Computed properties of Hf2SiGe (Amm2)

This crystal was modelled from Ti2SiGe (Amm2) by replacing Ti by Hf.

We optimised the atoms and lattice with plane-wave r2SCAN in our DFT code, keeping the symmetry. For comparison we relaxed it with PBEsol (our DFT code).

Computing times, on virtual CPUs of a shared Intel Xeon server
Method | k-points | One run
r2SCAN (our DFT code) | 10×10×10 | 3.8 min on 1 CPU
PBEsol (our DFT code) | 10×10×10 | 2.1 min on 1 CPU
MN12-L (VASP) | 10×10×10 | not given
LAK (VASP) | 10×10×10 | not given
HSE06 (our DFT code) | 8×8×8 | 2.6 min on 4 CPUs
One run is the wall time to compute the 4-atom cell from scratch, at fixed geometry with those k-points, plus any analysis of its bands, orbitals and charges, which differs between methods.

The plasma energy is the unscreened one, from the bands' slopes on the Fermi surface, which was sampled on a fine grid of its own, and not on the k-mesh. It is not the plasmon's energy, which is shifted by transitions between bands. Among metals that have been measured, Drude fits to optical data mostly come within 10% of such values for simple and noble metals. They are up to about 40% lower for transition metals and their compounds, and lower still for strongly correlated ones. The mean over directions is a root mean square. Spin-orbit coupling can matter with Hf: in tests on metals with 5d elements, it lowered the plasma energy by 5% typically and 17% at most. The resistivity is only the part that phonons cause in a perfect, ordered crystal, by the Boltzmann equation with harmonic phonons and no thermal expansion. In tests, half of 74 compounds measured 1.1 to 2 times r2SCAN's value, or 1.2 to 2.1 times PBEsol's, in part from their defects. A quarter measured more, carbides often several times as much, and a few about a third less than was computed. Spin-orbit coupling is left out, and can matter with Hf: in tests with Ta, W, Re, Ir and Pt, leaving it out put the resistivity 4 to 36% low. The mean over directions is the inverse of the mean conductivity, and is near a polycrystal's value.

Property | Method and value
Formation energy (eV/atom) | r2SCAN gives −0.749, PBEsol gives −0.793
Volume per atom (Å³) | r2SCAN gives 17.44, PBEsol gives 17.16
Resistivity from phonons at 300 K (mean over directions), in μΩ cm | r2SCAN gives 18.2, PBEsol gives 16.0
Drude plasma energy (mean over directions), in eV | r2SCAN gives 3.46, PBEsol gives 3.47

It has no band gap in r2SCAN, and the states at the Fermi level are mainly Hf d. It has none in HSE06 either.

At 0 K, r2SCAN finds no imaginary vibration in a supercell of 256 atoms.

{"space_group": "Amm2 (No. 38)", "abc_angstrom": [3.771, 3.736, 9.905], "angles": [90, 90, 90], "sites": [["Si", "2b", 0.5, 0, 0.5568], ["Hf", "2a", 0, 0, 0.9974], ["Hf", "2b", 0.5, 0, 0.2879], ["Ge", "2a", 0, 0, 0.7242]]}